Relaxed structures: Ru2Ir3Zn

Films of Ru2Ir3Zn were cut with (110) or (101) faces. Each has the bulk's composition, and bare surfaces. Indices refer to the conventional cell of the ordered crystal (P4/mmm). On the tetragonal axes of the simpler crystal in which Zn and Ru aren't told apart, (110) is of the type {110} and (101) is of the type {301}. The in-plane lattice was held at the bulk's, and all atoms relaxed.

The (110) surface of Ru2Ir3Zn (P4/mmm), 11.5 Å film, relaxed in r2SCAN:
36
Lattice="11.3217 0 0 0 3.8341 0 0 0 22.5441" pbc="T T F"
Zn 5.661 1.917 6.257
Ir 0 0 6.63
Ir 3.881 0 6.556
Ir 7.44 0 6.556
Ru 1.87 1.917 6.584
Ru 9.452 1.917 6.584
Ru 1.95 0 8.334
Ru 9.372 0 8.334
Zn 5.661 0 8.422
Ir 0 1.917 8.424
Ir 3.715 1.917 8.372
Ir 7.607 1.917 8.372
Ir 0 0 10.339
Ir 3.741 0 10.314
Ir 7.58 0 10.314
Ru 1.929 1.917 10.338
Zn 5.661 1.917 10.311
Ru 9.392 1.917 10.338
Ru 1.929 0 12.206
Zn 5.661 0 12.233
Ru 9.392 0 12.206
Ir 0 1.917 12.205
Ir 3.741 1.917 12.231
Ir 7.58 1.917 12.231
Ir 0 0 14.12
Zn 5.661 1.917 14.122
Ir 3.715 0 14.172
Ir 7.607 0 14.172
Ru 1.95 1.917 14.211
Ru 9.372 1.917 14.211
Ir 0 1.917 15.914
Ru 1.87 0 15.96
Ru 9.452 0 15.96
Ir 3.881 1.917 15.988
Ir 7.44 1.917 15.988
Zn 5.661 0 16.287

The (101) surface of Ru2Ir3Zn (P4/mmm), 13.1 Å film, relaxed in r2SCAN:
30
Lattice="11.6418 0 0 0 2.7111 0 0 0 25.2327" pbc="T T F"
Ru 1.715 0 6.603
Ir 7.537 1.356 6.615
Zn 5.379 0 7.159
Ir 11.33 1.356 7.442
Ir 3.318 1.356 8.095
Ru 9.141 0 8.198
Ru 1.23 0 9.1
Ir 7.051 1.356 9.133
Zn 4.864 0 9.92
Ir 10.693 1.356 10.039
Ru 8.501 0 10.832
Ir 2.687 1.356 10.828
Ir 6.41 1.356 11.744
Ru 0.622 0 11.757
Zn 4.245 0 12.616
Ir 10.065 1.356 12.616
Ru 7.867 0 13.475
Ir 2.08 1.356 13.489
Ru 11.63 0 14.401
Ir 5.802 1.356 14.405
Ir 9.437 1.356 15.194
Zn 3.625 0 15.313
Ru 7.259 0 16.132
Ir 1.438 1.356 16.1
Ru 10.99 0 17.035
Ir 5.171 1.356 17.138
Ir 8.801 1.356 17.79
Zn 3.11 0 18.074
Ru 6.774 0 18.63
Ir 0.952 1.356 18.618
